Relaxed structures: WN

Biaxial strain was applied to WN in the (0001) plane. Positive strain is tensile. The atoms and the rest of the lattice relaxed, so that the only stress is the imposed one.

WN (P-6m2), +1% biaxial strain in the (0001) plane, relaxed in PBEsol (VASP):
{"group": "P-6m2", "cell": {"a": 2.876, "c": 2.856}, "sites": [["N", "1e", "2/3", "1/3", 0], ["W", "1b", 0, 0, 0.5]]}

WN (P-6m2), +2% biaxial strain in the (0001) plane, relaxed in PBEsol (VASP):
{"group": "P-6m2", "cell": {"a": 2.904, "c": 2.835}, "sites": [["N", "1e", "2/3", "1/3", 0], ["W", "1b", 0, 0, 0.5]]}
